Relaxed structures: B2NP

A uniaxial stress strained B2NP along [001]. Positive strain is tensile. Indices refer to the conventional cell of the ordered crystal (P-4m2). The atoms and the rest of the lattice relaxed, so that the only stress is the imposed one.

B2NP (P-4m2), relaxed in r2SCAN+D4 (VASP):
{"group": "P-4m2", "cell": {"a": 2.894, "c": 4.126}, "sites": [["B", "2g", 0, 0.5, 0.2917], ["N", "1d", 0, 0, 0.5], ["P", "1b", 0.5, 0.5, 0]]}

B2NP (P-4m2), -2% uniaxial strain along [001], relaxed in r2SCAN (VASP):
{"group": "P-4m2", "cell": {"a": 2.914, "c": 4.053}, "sites": [["B", "2g", 0, 0.5, 0.2917], ["N", "1d", 0, 0, 0.5], ["P", "1b", 0.5, 0.5, 0]]}

B2NP (P-4m2), -2% uniaxial strain along [001], relaxed in PBEsol (Quantum ESPRESSO):
{"group": "P-4m2", "cell": {"a": 2.899, "c": 4.052}, "sites": [["B", "2g", 0, 0.5, 0.2948], ["N", "1d", 0, 0, 0.5], ["P", "1b", 0.5, 0.5, 0]]}

B2NP (P-4m2), -2% uniaxial strain along [001], relaxed in r2SCAN+D4 (VASP):
{"group": "P-4m2", "cell": {"a": 2.906, "c": 4.044}, "sites": [["B", "2g", 0, 0.5, 0.292], ["N", "1d", 0, 0, 0.5], ["P", "1b", 0.5, 0.5, 0]]}

B2NP (P-4m2), -1% uniaxial strain along [001], relaxed in r2SCAN (VASP):
{"group": "P-4m2", "cell": {"a": 2.908, "c": 4.095}, "sites": [["B", "2g", 0, 0.5, 0.2916], ["N", "1d", 0, 0, 0.5], ["P", "1b", 0.5, 0.5, 0]]}

B2NP (P-4m2), -1% uniaxial strain along [001], relaxed in PBEsol (Quantum ESPRESSO):
{"group": "P-4m2", "cell": {"a": 2.892, "c": 4.093}, "sites": [["B", "2g", 0, 0.5, 0.2946], ["N", "1d", 0, 0, 0.5], ["P", "1b", 0.5, 0.5, 0]]}

B2NP (P-4m2), -1% uniaxial strain along [001], relaxed in r2SCAN+D4 (VASP):
{"group": "P-4m2", "cell": {"a": 2.9, "c": 4.085}, "sites": [["B", "2g", 0, 0.5, 0.2918], ["N", "1d", 0, 0, 0.5], ["P", "1b", 0.5, 0.5, 0]]}

B2NP (P-4m2), +1% uniaxial strain along [001], relaxed in r2SCAN (VASP):
{"group": "P-4m2", "cell": {"a": 2.896, "c": 4.177}, "sites": [["B", "2g", 0, 0.5, 0.2913], ["N", "1d", 0, 0, 0.5], ["P", "1b", 0.5, 0.5, 0]]}

B2NP (P-4m2), +1% uniaxial strain along [001], relaxed in PBEsol (Quantum ESPRESSO):
{"group": "P-4m2", "cell": {"a": 2.88, "c": 4.176}, "sites": [["B", "2g", 0, 0.5, 0.2943], ["N", "1d", 0, 0, 0.5], ["P", "1b", 0.5, 0.5, 0]]}

B2NP (P-4m2), +1% uniaxial strain along [001], relaxed in r2SCAN+D4 (VASP):
{"group": "P-4m2", "cell": {"a": 2.888, "c": 4.168}, "sites": [["B", "2g", 0, 0.5, 0.2916], ["N", "1d", 0, 0, 0.5], ["P", "1b", 0.5, 0.5, 0]]}

B2NP (P-4m2), +2% uniaxial strain along [001], relaxed in r2SCAN (VASP):
{"group": "P-4m2", "cell": {"a": 2.891, "c": 4.219}, "sites": [["B", "2g", 0, 0.5, 0.2912], ["N", "1d", 0, 0, 0.5], ["P", "1b", 0.5, 0.5, 0]]}

B2NP (P-4m2), +2% uniaxial strain along [001], relaxed in PBEsol (Quantum ESPRESSO):
{"group": "P-4m2", "cell": {"a": 2.874, "c": 4.217}, "sites": [["B", "2g", 0, 0.5, 0.2941], ["N", "1d", 0, 0, 0.5], ["P", "1b", 0.5, 0.5, 0]]}

B2NP (P-4m2), +2% uniaxial strain along [001], relaxed in r2SCAN+D4 (VASP):
{"group": "P-4m2", "cell": {"a": 2.883, "c": 4.209}, "sites": [["B", "2g", 0, 0.5, 0.2914], ["N", "1d", 0, 0, 0.5], ["P", "1b", 0.5, 0.5, 0]]}

B2NP (P-4m2), +2% uniaxial strain along [001], other dimensions held, relaxed in r2SCAN (VASP):
{"group": "P-4m2", "cell": {"a": 2.902, "c": 4.219}, "sites": [["B", "2g", 0, 0.5, 0.2909], ["N", "1d", 0, 0, 0.5], ["P", "1b", 0.5, 0.5, 0]]}

B2NP (P-4m2), +2% uniaxial strain along [001], other dimensions held, relaxed in PBEsol (Quantum ESPRESSO):
{"group": "P-4m2", "cell": {"a": 2.886, "c": 4.217}, "sites": [["B", "2g", 0, 0.5, 0.2938], ["N", "1d", 0, 0, 0.5], ["P", "1b", 0.5, 0.5, 0]]}

B2NP (P-4m2), +2% uniaxial strain along [001], other dimensions held, relaxed in r2SCAN+D4 (VASP):
{"group": "P-4m2", "cell": {"a": 2.894, "c": 4.209}, "sites": [["B", "2g", 0, 0.5, 0.2911], ["N", "1d", 0, 0, 0.5], ["P", "1b", 0.5, 0.5, 0]]}
